Relaxed structures: SrNiH6

One point defect at a time was put into SrNiH6: H vacancy; Sr vacancy; H interstitial. The perfect cell has 32 atoms. Its lattice was held, and the atoms relaxed.

SrNiH6 (R-3m), relaxed in r2SCAN (our DFT code):
{"group": "R-3m", "cell": {"a": 4.694, "c": 11.784}, "sites": [["H", "18h", 0.03, 0.515, 0.0968], ["Ni", "3b", 0, 0, 0.5], ["Sr", "3a", 0, 0, 0]]}

SrNiH6 (R-3m), relaxed in PBEsol (VASP):
{"group": "R-3m", "cell": {"a": 4.654, "c": 11.441}, "sites": [["H", "18h", 0.0233, 0.5117, 0.095], ["Ni", "3b", 0, 0, 0.5], ["Sr", "3a", 0, 0, 0]]}

SrNiH6 (R-3m), relaxed in LDA (SIESTA):
{"group": "R-3m", "cell": {"a": 4.601, "c": 11.225}, "sites": [["H", "18h", 0.0199, 0.51, 0.0943], ["Ni", "3b", 0, 0, 0.5], ["Sr", "3a", 0, 0, 0]]}

A neutral H vacancy in SrNiH6 (R-3m), 32-atom cell, spin-polarized, relaxed in r2SCAN (our DFT code):
31
Lattice="0 -5.4202 -3.9279 -4.694 2.7101 -3.9279 4.694 2.7101 -3.9279" pbc="T T T"
Ni 2.286 -1.32 -9.728
H -1.334 -0.761 -8.949
H -0.008 1.535 -8.949
H 1.342 -0.775 -8.688
Sr 4.667 -2.695 -7.816
H 2.313 -2.816 -6.669
H -3.658 -0.597 -6.725
H 3.595 -0.595 -6.669
H -1.312 3.466 -6.725
H -2.467 -2.744 -6.546
H 1.143 3.509 -6.546
H -1.356 -0.462 -6.444
H -0.278 1.405 -6.444
Ni 0.002 -0.001 -6.009
H 0.334 -1.44 -5.756
H 1.414 0.431 -5.756
H -1.234 -3.467 -5.094
H -3.616 0.683 -5.106
H -2.399 2.791 -5.106
H 2.385 2.802 -5.094
H 1.242 -3.491 -5.046
H 3.644 0.67 -5.046
H -0.361 0.208 -4.531
Sr -2.305 -1.275 -4.034
Sr 2.256 -1.303 -4.012
Sr -0.048 2.633 -4.034
H -1.461 0.843 -2.865
H -0.042 -1.468 -2.822
H 1.25 0.77 -2.822
Ni -0.011 -2.675 -1.958
Ni 2.311 1.347 -1.958

A neutral H vacancy in SrNiH6 (R-3m), 32-atom cell, spin-polarized, relaxed in PBEsol (VASP) (doubtful):
31
Lattice="0 -5.3734 -3.8138 -4.6535 2.6867 -3.8138 4.6535 2.6867 -3.8138" pbc="T T T"
Ni 2.29 -1.322 -9.493
H -1.3 -0.727 -8.676
H -0.02 1.489 -8.676
H 1.442 -0.832 -8.31
Sr 4.633 -2.675 -7.613
H 2.309 -2.767 -6.519
H -3.59 -0.619 -6.541
H 3.551 -0.616 -6.519
H -1.259 3.418 -6.541
H -2.478 -2.663 -6.332
H -1.331 -0.511 -6.286
H -0.223 1.408 -6.286
H 1.067 3.477 -6.332
Ni 0.001 0 -5.797
H 0.265 -1.43 -5.397
H 1.371 0.485 -5.397
H -1.114 -3.451 -5.07
H 2.432 2.69 -5.07
H 1.208 -3.422 -4.906
H -3.574 0.676 -4.934
H 3.567 0.665 -4.906
H -2.372 2.757 -4.934
H -0.549 0.317 -4.403
Sr -2.323 -1.311 -3.875
Sr -0.026 2.667 -3.875
Sr 2.274 -1.313 -3.845
H -1.494 0.863 -3.007
H -0.034 -1.429 -2.766
H 1.221 0.745 -2.766
Ni -0.013 -2.66 -1.912
Ni 2.297 1.342 -1.912

A neutral H vacancy in SrNiH6 (R-3m), 32-atom cell, spin-polarized, relaxed in LDA (SIESTA) (doubtful):
31
Lattice="0 -5.3127 -3.7417 -4.6009 2.6564 -3.7417 4.6009 2.6564 -3.7417" pbc="T T T"
Ni 2.27 -1.31 -9.319
H -1.285 -0.704 -8.498
H -0.033 1.465 -8.498
H 1.392 -0.804 -8.171
Sr 4.574 -2.641 -7.461
H 2.277 -2.722 -6.408
H -3.537 -0.619 -6.414
H 3.495 -0.611 -6.408
H -1.233 3.372 -6.414
H -2.428 -2.634 -6.253
H 1.068 3.419 -6.253
H -1.33 -0.506 -6.16
H -0.227 1.405 -6.16
Ni 0.005 -0.003 -5.69
H 0.266 -1.43 -5.312
H 1.372 0.485 -5.312
H -1.105 -3.394 -4.949
H 2.387 2.654 -4.949
H 1.167 -3.368 -4.819
H -3.535 0.687 -4.833
H 3.501 0.673 -4.819
H -2.362 2.718 -4.833
H -0.452 0.261 -4.26
Sr -2.302 -1.288 -3.811
Sr 2.24 -1.293 -3.771
Sr -0.035 2.638 -3.811
H -1.41 0.814 -2.918
H -0.04 -1.398 -2.723
H 1.19 0.734 -2.723
Ni -0.021 -2.627 -1.876
Ni 2.264 1.331 -1.876

A neutral Sr vacancy in SrNiH6 (R-3m), 32-atom cell, relaxed in r2SCAN (our DFT code):
{"group": "R-3m", "cell": {"a": 9.388, "c": 11.784}, "sites": [["H", "18h", 0.0754, 0.1507, 0.5713], ["H", "18h", 0.0835, 0.167, 0.7814], ["H", "36i", 0.0005, 0.2451, 0.8871], ["Ni", "3b", 0, 0, 0.5], ["Ni", "9d", 0, 0.5, 0.5], ["Sr", "9e", 0, 0.5, 0]]}

A neutral Sr vacancy in SrNiH6 (R-3m), 32-atom cell, relaxed in PBEsol (VASP):
{"group": "R-3m", "cell": {"a": 9.307, "c": 11.441}, "sites": [["H", "18h", 0.0767, 0.1533, 0.7992], ["H", "18h", 0.0771, 0.1541, 0.5735], ["H", "36i", 0.0012, 0.244, 0.109], ["Ni", "3b", 0, 0, 0.5], ["Ni", "9d", 0, 0.5, 0.5], ["Sr", "9e", 0, 0.5, 0]]}

A neutral Sr vacancy in SrNiH6 (R-3m), 32-atom cell, relaxed in LDA (SIESTA):
{"group": "R-3m", "cell": {"a": 9.202, "c": 11.225}, "sites": [["H", "18h", 0.0756, 0.1512, 0.7991], ["H", "18h", 0.078, 0.156, 0.574], ["H", "36i", 0.0017, 0.2437, 0.1063], ["Ni", "3b", 0, 0, 0.5], ["Ni", "9d", 0, 0.5, 0.5], ["Sr", "9e", 0, 0.5, 0]]}

A neutral H interstitial in SrNiH6 (R-3m), 32-atom cell, relaxed in r2SCAN (our DFT code):
33
Lattice="0 -5.4202 -3.9279 -4.694 2.7101 -3.9279 4.694 2.7101 -3.9279" pbc="T T T"
Sr -0.027 -0.015 -11.608
H -1.279 -0.738 -9.09
H 1.27 -0.691 -9.032
H 0.037 1.445 -9.032
Sr -0.059 -2.626 -7.964
Sr -2.303 1.261 -7.964
H -1.018 -0.588 -6.752
H -2.313 -2.832 -6.742
H 2.25 -2.825 -6.705
H -3.61 -0.587 -6.742
H 1.112 -0.614 -6.694
H 3.614 -0.577 -6.694
H 0.025 1.27 -6.694
H -1.321 3.361 -6.705
H 1.308 3.418 -6.694
Ni -2.323 -4.051 -5.88
Ni -4.67 0.014 -5.88
Ni 0.031 0.018 -5.885
H -1.257 -3.43 -5.054
H 0.012 -1.231 -5.076
H -3.599 0.626 -5.054
H -1.061 0.626 -5.076
H 1.245 -3.479 -5.029
H 1.106 0.638 -5.038
H 3.679 0.614 -4.999
H -2.391 2.818 -5.029
H 2.371 2.879 -4.999
Sr -2.325 -1.343 -3.921
H 1.349 0.779 -3.222
H 0.03 -1.439 -2.754
H -1.231 0.745 -2.754
H 0.938 0.542 -2.529
Ni 2.278 1.315 -1.985

A neutral H interstitial in SrNiH6 (R-3m), 32-atom cell, relaxed in PBEsol (VASP):
33
Lattice="0 -5.3734 -3.8138 -4.6535 2.6867 -3.8138 4.6535 2.6867 -3.8138" pbc="T T T"
Sr -0.028 -0.016 -11.299
H -1.271 -0.734 -8.812
H 1.22 -0.664 -8.768
H 0.035 1.389 -8.768
Sr -0.048 -2.617 -7.713
Sr -2.29 1.266 -7.713
H -2.304 -2.794 -6.588
H -3.571 -0.598 -6.588
H -1.033 -0.597 -6.574
H 2.242 -2.751 -6.491
H 1.127 -0.633 -6.515
H 3.546 -0.591 -6.511
H 0.015 1.292 -6.515
H -1.262 3.317 -6.491
H 1.261 3.366 -6.511
Ni -2.311 -4.018 -5.712
Ni -4.635 0.008 -5.712
Ni 0.033 0.019 -5.712
H -1.225 -3.383 -4.897
H 1.211 -3.441 -4.853
H 0.012 -1.246 -4.903
H -3.543 0.631 -4.897
H -1.073 0.633 -4.903
H 1.138 0.657 -4.888
H -2.374 2.77 -4.853
H 3.627 0.608 -4.815
H 2.34 2.837 -4.815
Sr -2.314 -1.336 -3.81
H 1.4 0.808 -3.211
H 0.019 -1.395 -2.684
H -1.199 0.714 -2.684
H 0.944 0.545 -2.463
Ni 2.249 1.298 -1.936

A neutral H interstitial in SrNiH6 (R-3m), 32-atom cell, relaxed in LDA (SIESTA):
33
Lattice="0 -5.3127 -3.7417 -4.6009 2.6564 -3.7417 4.6009 2.6564 -3.7417" pbc="T T T"
Sr -0.033 -0.019 -11.118
H -1.27 -0.733 -8.61
H 1.199 -0.661 -8.581
H 0.027 1.369 -8.581
Sr -0.044 -2.595 -7.537
Sr -2.27 1.26 -7.537
H -2.291 -2.747 -6.466
H -3.525 -0.611 -6.466
H -1.05 -0.606 -6.435
H 1.123 -0.634 -6.395
H 3.491 -0.604 -6.395
H 0.012 1.289 -6.395
H 1.223 3.326 -6.395
H 2.231 -2.689 -6.345
H -1.213 3.276 -6.345
Ni -2.291 -3.976 -5.607
Ni -4.589 0.004 -5.607
Ni 0.029 0.017 -5.597
H 1.179 -3.393 -4.77
H -1.203 -3.34 -4.804
H 0.013 -1.247 -4.792
H -3.494 0.628 -4.804
H -1.073 0.635 -4.792
H 1.142 0.659 -4.792
H -2.349 2.718 -4.77
H 3.556 0.608 -4.736
H 2.305 2.776 -4.736
Sr -2.29 -1.322 -3.738
H 1.477 0.853 -3.23
H 0.015 -1.374 -2.653
H -1.183 0.7 -2.653
H 0.953 0.55 -2.429
Ni 2.222 1.283 -1.907
